Relaxed structures: FePd

Films of FePd with (110) faces were cut to different thicknesses. Each has the bulk's composition, and bare surfaces. Indices refer to the conventional cell of the ordered crystal (P4/mmm). On the cubic axes of the simpler crystal in which Fe and Pd aren't told apart, (110) is of the type {100}. The in-plane lattice was held at the bulk's, and all atoms relaxed.

The (110) surface of FePd (P4/mmm), 5.7 Å film, spin-polarized, relaxed in PBE (VASP):
6
Lattice="3.7696 0 0 0 3.8311 0 0 0 16.8311" pbc="T T F"
Pd 1.885 0 6.482
Fe 0 1.916 6.644
Fe 0 0 8.416
Pd 1.885 1.916 8.416
Fe 0 1.916 10.187
Pd 1.885 0 10.349

The (110) surface of FePd (P4/mmm), 9.6 Å film, spin-polarized, relaxed in PBE (VASP):
10
Lattice="3.7696 0 0 0 3.8311 0 0 0 20.6621" pbc="T T F"
Pd 1.885 0 6.469
Fe 0 1.916 6.66
Fe 0 0 8.37
Pd 1.885 1.916 8.413
Pd 1.885 0 10.331
Fe 0 1.916 10.331
Pd 1.885 1.916 12.249
Fe 0 0 12.292
Fe 0 1.916 14.002
Pd 1.885 0 14.193
